Relaxed structures from a DFT study of Er on In's site in InAs (F-43m); neutral

They can include metastable forms, forms that only their symmetry keeps from distorting, and reference structures, such as a clean host or a free molecule. Many lattices were held, and may come from another functional.

A supercell with the defect (32 As, 1 Er and 31 In atoms), relaxed in r2SCAN:
64
Lattice="0 12.2627 0 -12.2627 0 0 0 0 12.2627" pbc="T T T"
In -9.177 3.083 0.012
In -6.132 6.127 -0.001
In 0 6.128 0
In -3.087 9.173 0.011
In -6.132 12.259 0
Er 0 12.259 0
As -4.594 1.528 1.531
As -7.651 4.607 1.541
As -1.532 4.591 1.531
As -4.611 7.647 1.54
As -10.731 7.664 1.532
As -7.669 10.727 1.531
As -10.685 1.574 1.578
As -1.578 10.68 1.578
In -9.177 0.008 3.086
In -12.251 3.083 3.086
In -6.125 3.059 3.064
In -9.199 6.132 3.064
In -3.064 6.121 3.063
In -6.138 9.194 3.063
In -0.012 9.172 3.086
In -3.086 12.247 3.086
As -7.652 1.536 4.611
As -1.532 1.528 4.594
As -10.722 4.607 4.611
As -4.599 4.595 4.598
As -1.541 7.647 4.611
As -7.664 7.66 4.598
As -10.731 10.727 4.594
As -4.611 10.717 4.61
In -9.199 3.059 6.138
In -3.065 3.06 6.125
In -6.132 6.127 6.131
In 0 6.127 6.131
In -9.199 9.194 6.125
In -3.065 9.194 6.137
In -6.132 12.258 6.131
In 0 12.259 6.131
As -10.732 1.527 7.668
As -4.612 1.536 7.651
As -7.665 4.594 7.664
As -1.541 4.607 7.651
As -10.723 7.648 7.651
As -4.599 7.66 7.664
As -7.652 10.717 7.651
As -1.532 10.727 7.667
In -3.087 0.008 9.176
In -6.138 3.059 9.198
In -0.012 3.082 9.177
In -9.199 6.121 9.198
In -3.064 6.133 9.198
In -12.252 9.173 9.176
In -6.126 9.194 9.199
In -9.177 12.247 9.176
As -7.669 1.528 10.731
As -1.579 1.574 10.684
As -10.732 4.591 10.731
As -4.612 4.607 10.721
As -7.652 7.647 10.722
As -1.532 7.665 10.731
As -10.685 10.68 10.684
As -4.595 10.727 10.731
In -3.086 3.083 12.25
In -9.176 9.172 12.251

A supercell with the defect (108 As, 1 Er and 107 In atoms), relaxed in r2SCAN:
216
Lattice="0 18.3941 0 -18.3941 0 0 0 0 18.3941" pbc="T T T"
In -12.266 0 0
In -6.128 0.001 0
In -15.305 3.089 0.014
In -9.197 3.067 0
In -12.251 6.143 -0.002
In -6.142 6.143 0.002
In 0 6.129 0
In -15.327 9.197 0
In -9.196 9.198 -0.001
In -3.067 9.197 0
In -12.252 12.252 0.002
In 0 12.266 0
In -9.197 15.328 0.001
In -3.088 15.306 0.014
As -10.73 1.532 1.532
As -4.595 1.533 1.534
As -13.776 4.619 1.539
As -7.665 4.599 1.534
As -1.533 4.595 1.533
As -16.863 7.664 1.532
As -10.724 7.67 1.536
As -4.599 7.664 1.535
As -13.795 10.729 1.534
As -7.668 10.726 1.536
As -1.532 10.73 1.532
As -16.862 13.799 1.533
As -10.73 13.795 1.535
As -4.617 13.777 1.539
As -13.799 16.861 1.533
As -7.665 16.862 1.532
As -16.813 1.581 1.583
As -1.576 16.818 1.576
In -15.305 0.011 3.09
In -9.197 0 3.067
In -18.382 3.089 3.089
In -12.257 3.067 3.066
In -6.13 3.064 3.064
In -15.328 6.137 3.066
In -9.196 6.132 3.067
In -3.064 6.129 3.065
In -12.262 9.199 3.067
In -6.132 9.196 3.068
In -0.001 9.197 3.067
In -15.33 12.264 3.064
In -9.198 12.262 3.068
In -3.067 12.257 3.066
In -12.264 15.33 3.065
In -6.137 15.328 3.066
In -0.014 15.306 3.088
In -3.088 18.381 3.088
As -13.777 1.538 4.618
As -7.665 1.534 4.599
As -1.533 1.532 4.595
As -16.856 4.617 4.618
As -10.729 4.601 4.6
As -4.598 4.597 4.598
As -13.794 7.666 4.6
As -7.664 7.664 4.6
As -1.535 7.664 4.599
As -16.861 10.729 4.599
As -10.73 10.73 4.601
As -4.601 10.728 4.601
As -13.797 13.796 4.598
As -7.666 13.793 4.601
As -1.539 13.777 4.617
As -16.862 16.86 4.595
As -10.73 16.86 4.599
As -4.617 16.855 4.617
In -12.252 -0.002 6.142
In -6.141 0.002 6.141
In 0 0 6.128
In -15.328 3.066 6.138
In -9.195 3.068 6.131
In -3.064 3.064 6.13
In -12.261 6.133 6.132
In -6.13 6.131 6.13
In -0.002 6.142 6.142
In -15.326 9.199 6.131
In -9.197 9.197 6.132
In -3.068 9.196 6.132
In -18.392 12.253 6.141
In -12.264 12.264 6.13
In -6.132 12.262 6.132
In -15.33 15.33 6.13
In -9.198 15.327 6.132
In -3.066 15.328 6.137
As -16.863 1.532 7.665
As -10.725 1.537 7.669
As -4.599 1.534 7.665
As -13.794 4.601 7.666
As -7.664 4.6 7.664
As -1.534 4.599 7.665
As -16.857 7.669 7.669
As -10.729 7.665 7.665
As -4.601 7.664 7.664
As -13.794 10.73 7.664
As -7.665 10.73 7.665
As -1.537 10.726 7.669
As -16.861 13.795 7.665
As -10.73 13.794 7.664
As -4.601 13.794 7.666
As -13.795 16.86 7.665
As -7.668 16.858 7.668
As -1.532 16.862 7.665
In -15.327 0 9.197
In -9.196 0.001 9.196
In -3.067 0 9.197
In -12.263 3.068 9.199
In -6.131 3.068 9.196
In 0 3.067 9.197
In -15.326 6.132 9.199
In -9.197 6.132 9.197
In -3.068 6.132 9.195
In -12.262 9.197 9.197
In -6.132 9.198 9.197
In 0.001 9.198 9.196
In -15.326 12.263 9.195
In -9.197 12.262 9.197
In -3.068 12.263 9.198
In -12.262 15.327 9.195
In -6.132 15.327 9.198
In -0.001 15.328 9.197
As -13.796 1.534 10.73
As -7.669 1.537 10.726
As -1.532 1.532 10.73
As -16.86 4.599 10.73
As -10.731 4.6 10.731
As -4.6 4.601 10.729
As -13.794 7.664 10.731
As -7.665 7.665 10.73
As -1.536 7.67 10.724
As -16.857 10.725 10.725
As -10.729 10.729 10.729
As -4.601 10.73 10.73
As -13.794 13.794 10.728
As -7.664 13.794 10.73
As -1.535 13.795 10.73
As -16.863 16.862 10.73
As -10.724 16.858 10.724
As -4.599 16.86 10.73
In -12.251 0.002 12.251
In -6.142 -0.002 12.252
In 0.001 0.001 12.266
In -15.33 3.064 12.265
In -9.199 3.068 12.263
In -3.066 3.067 12.257
In -18.392 6.143 12.251
In -12.264 6.131 12.264
In -6.132 6.133 12.261
In -15.326 9.196 12.263
In -9.197 9.197 12.262
In -3.067 9.199 12.262
In -12.261 12.262 12.261
In -6.13 12.264 12.264
In -0.002 12.252 12.252
In -15.327 15.328 12.257
In -9.195 15.327 12.262
In -3.064 15.33 12.265
As -16.862 1.533 13.8
As -10.73 1.534 13.796
As -4.618 1.538 13.777
As -13.797 4.597 13.797
As -7.666 4.601 13.794
As -1.538 4.619 13.776
As -16.86 7.664 13.796
As -10.731 7.664 13.794
As -4.6 7.666 13.794
As -13.794 10.728 13.794
As -7.664 10.73 13.794
As -1.534 10.729 13.795
As -16.856 13.776 13.777
As -10.728 13.794 13.794
As -4.598 13.796 13.797
As -13.776 16.856 13.776
As -7.665 16.86 13.795
As -1.533 16.861 13.8
In -9.197 0 15.327
In -3.089 0.012 15.305
In -12.265 3.064 15.33
In -6.138 3.067 15.327
In -0.014 3.089 15.305
In -15.33 6.129 15.33
In -9.199 6.132 15.326
In -3.066 6.137 15.327
In -12.263 9.196 15.326
In -6.131 9.199 15.326
In 0 9.197 15.327
In -15.327 12.257 15.328
In -9.196 12.263 15.326
In -3.064 12.264 15.33
In -18.382 15.304 15.305
In -12.257 15.328 15.328
In -6.13 15.33 15.33
In -15.305 18.38 15.305
As -1.583 1.581 16.814
As -16.813 16.811 16.813
As -13.8 1.532 16.862
As -7.665 1.531 16.863
As -16.862 4.594 16.862
As -10.73 4.599 16.86
As -4.618 4.617 16.856
As -13.796 7.664 16.86
As -7.669 7.669 16.857
As -1.532 7.664 16.863
As -16.863 10.729 16.863
As -10.726 10.725 16.857
As -4.599 10.729 16.861
As -13.777 13.776 16.856
As -7.666 13.795 16.861
As -1.534 13.799 16.862
As -10.73 16.862 16.863
As -4.595 16.861 16.862
Er -18.389 0.005 18.389
In -3.09 3.09 18.383
In -6.141 12.253 18.392
In -15.304 15.305 18.383

A supercell with the defect (32 As, 1 Er and 31 In atoms), relaxed in HSE06 with r2SCAN's correction to the forces for the k-mesh:
64
Lattice="0 12.2189 0 -12.2189 0 0 0 0 12.2189" pbc="T T T"
In -6.111 0 0.002
Er -0.001 0 0.001
In -9.143 3.077 0.011
In -6.11 6.109 0
In -0.001 6.11 0.001
In -3.077 9.143 0.011
As -4.577 1.527 1.526
As -7.623 4.596 1.534
As -1.526 4.58 1.526
As -10.692 7.641 1.526
As -4.594 7.625 1.534
As -7.64 10.694 1.527
As -10.639 1.581 1.578
As -1.579 10.64 1.58
In -9.144 0.011 3.078
In -12.209 3.077 3.077
In -6.104 3.053 3.054
In -9.166 6.114 3.054
In -3.054 6.104 3.053
In -0.011 9.142 3.078
In -6.116 9.165 3.054
In -3.077 12.208 3.078
As -7.623 1.536 4.594
As -1.525 1.527 4.578
As -10.683 4.596 4.595
As -4.582 4.583 4.581
As -7.636 7.637 4.581
As -1.534 7.624 4.594
As -10.692 10.694 4.579
As -4.594 10.684 4.594
In -6.11 -0.001 6.109
In -0.001 -0.001 6.111
In -9.166 3.052 6.116
In -3.054 3.053 6.104
In -6.11 6.109 6.11
In 0 6.109 6.11
In -9.166 9.165 6.104
In -3.055 9.164 6.116
As -10.692 1.527 7.64
As -4.595 1.536 7.622
As -7.636 4.583 7.636
As -1.534 4.596 7.623
As -10.684 7.625 7.623
As -4.582 7.637 7.637
As -7.623 10.685 7.623
As -1.527 10.693 7.64
In -3.078 0.011 9.143
In -0.011 3.077 9.143
In -12.209 9.142 9.143
In -9.142 12.208 9.143
In -6.116 3.052 9.166
In -9.166 6.104 9.166
In -3.054 6.114 9.166
In -6.105 9.165 9.167
As -1.578 1.581 10.638
As -10.639 10.641 10.639
As -7.64 1.527 10.692
As -10.692 4.58 10.692
As -4.594 4.595 10.683
As -7.624 7.625 10.684
As -1.526 7.641 10.692
As -4.579 10.694 10.692
In -3.077 3.077 12.209
In -9.143 9.142 12.209

A supercell with the defect (32 As, 1 Er and 31 In atoms), relaxed in PBEsol with r2SCAN's correction to the forces for the k-mesh:
64
Lattice="0 12.2452 0 -12.2452 0 0 0 0 12.2452" pbc="T T T"
In -6.121 0 0
In -9.165 3.082 0.014
In -6.122 6.123 0
In 0 6.123 0
In -3.081 9.165 0.014
As -4.585 1.529 1.529
As -7.639 4.605 1.538
As -1.528 4.589 1.528
As -4.604 7.643 1.538
As -10.715 7.659 1.53
As -7.657 10.719 1.528
As -10.672 1.575 1.574
As -1.569 10.676 1.57
In -9.165 0.012 3.081
In -12.235 3.082 3.082
In -6.116 3.057 3.059
In -9.187 6.127 3.059
In -3.061 6.116 3.059
In -6.132 9.185 3.06
In -0.013 9.164 3.082
In -3.08 12.231 3.082
As -7.64 1.539 4.604
As -1.528 1.53 4.587
As -10.705 4.604 4.605
As -4.592 4.592 4.591
As -1.539 7.641 4.603
As -7.654 7.653 4.592
As -10.716 10.717 4.587
As -4.604 10.706 4.603
In -6.123 0 6.122
In 0 0.001 6.123
In -9.187 3.057 6.132
In -3.059 3.058 6.117
In -6.123 6.122 6.123
In 0 6.123 6.122
In -9.188 9.186 6.117
In -3.061 9.184 6.13
As -4.605 1.54 7.64
As -1.538 4.606 7.64
As -10.707 7.642 7.641
As -7.64 10.707 7.64
As -10.716 1.529 7.66
As -7.653 4.593 7.653
As -4.592 7.653 7.654
As -1.529 10.717 7.656
In -3.083 0.011 9.163
In -6.131 3.058 9.187
In -0.014 3.082 9.165
In -9.187 6.116 9.187
In -3.059 6.129 9.188
In -12.236 9.165 9.164
In -6.118 9.186 9.187
In -9.163 12.231 9.165
As -7.658 1.529 10.717
As -1.575 1.574 10.671
As -10.716 4.588 10.716
As -4.604 4.605 10.705
As -7.641 7.642 10.707
As -1.529 7.659 10.717
As -10.672 10.672 10.672
As -4.586 10.716 10.715
Er -12.244 0.003 12.243
In -3.081 3.082 12.234
In -9.164 9.164 12.236
